Relaxed structures: TaB2F8

In TaB2F8, every B atom was replaced by Al, Ga or In. Each began in the structure of TaB2F8, and the atoms and the lattice relaxed within its symmetry.

TaB2F8 (C2/m), relaxed in r2SCAN+rVV10 (our DFT code) (doubtful: two programs disagree under rVV10):
{"group": "C2/m", "cell": {"a": 11.683, "b": 4.848, "c": 5.245, "beta": 100.18}, "sites": [["B", "4i", 0.1531, 0, 0.6326], ["F", "4i", 0.1166, 0, 0.3547], ["F", "4i", 0.2308, 0.5, 0.3092], ["F", "8j", 0.0993, 0.2266, 0.7353], ["Ta", "2a", 0, 0, 0]]}

TaB2F8 (C2/m), relaxed in rev-vdW-DF2 (CP2K):
{"group": "C2/m", "cell": {"a": 11.823, "b": 4.943, "c": 5.246, "beta": 99.01}, "sites": [["B", "4i", 0.1508, 0, 0.6244], ["F", "4i", 0.1223, 0, 0.3419], ["F", "4i", 0.2342, 0.5, 0.3068], ["F", "8j", 0.0933, 0.225, 0.7236], ["Ta", "2a", 0, 0, 0]]}

TaAl2F8 (C2/m), unstable to distortion according to a learned potential, relaxed in rVV10 (our DFT code) (doubtful: two programs disagree under rVV10):
{"group": "C2/m", "cell": {"a": 12.459, "b": 4.921, "c": 5.911, "beta": 91.39}, "sites": [["Al", "4i", 0.1512, 0, 0.5825], ["F", "4i", 0.0937, 0, 0.3148], ["F", "4i", 0.2136, 0.5, 0.4237], ["F", "8j", 0.0916, 0.2421, 0.7537], ["Ta", "2a", 0, 0, 0]]}

TaGa2F8 (C2/m), unstable to distortion according to a learned potential, relaxed in rVV10 (our DFT code) (doubtful: two programs disagree under rVV10):
{"group": "C2/m", "cell": {"a": 13.641, "b": 5.135, "c": 4.73, "beta": 99.2}, "sites": [["F", "4i", 0.0964, 0, 0.7419], ["F", "4i", 0.2136, 0.5, 0.9235], ["F", "8j", 0.0769, 0.2589, 0.2318], ["Ga", "4i", 0.2333, 0.5, 0.3205], ["Ta", "2a", 0, 0, 0]]}

TaIn2F8 (C2/m), unstable to distortion according to a learned potential, relaxed in rVV10 (our DFT code) (doubtful: two programs disagree under rVV10):
{"group": "C2/m", "cell": {"a": 14.196, "b": 5.134, "c": 5.007, "beta": 98.57}, "sites": [["F", "4i", 0.0866, 0, 0.7349], ["F", "4i", 0.2242, 0.5, 0.8879], ["F", "8j", 0.0775, 0.2581, 0.2065], ["In", "4i", 0.2396, 0.5, 0.3132], ["Ta", "2a", 0, 0, 0]]}

TaIn2F8 (C2/m), unstable to distortion according to a learned potential, relaxed in rev-vdW-DF2 (CP2K):
{"group": "C2/m", "cell": {"a": 14.216, "b": 5.113, "c": 5.005, "beta": 99.18}, "sites": [["F", "4i", 0.0838, 0, 0.736], ["F", "4i", 0.2214, 0.5, 0.8843], ["F", "8j", 0.0776, 0.2555, 0.2025], ["In", "4i", 0.2417, 0.5, 0.3115], ["Ta", "2a", 0, 0, 0]]}
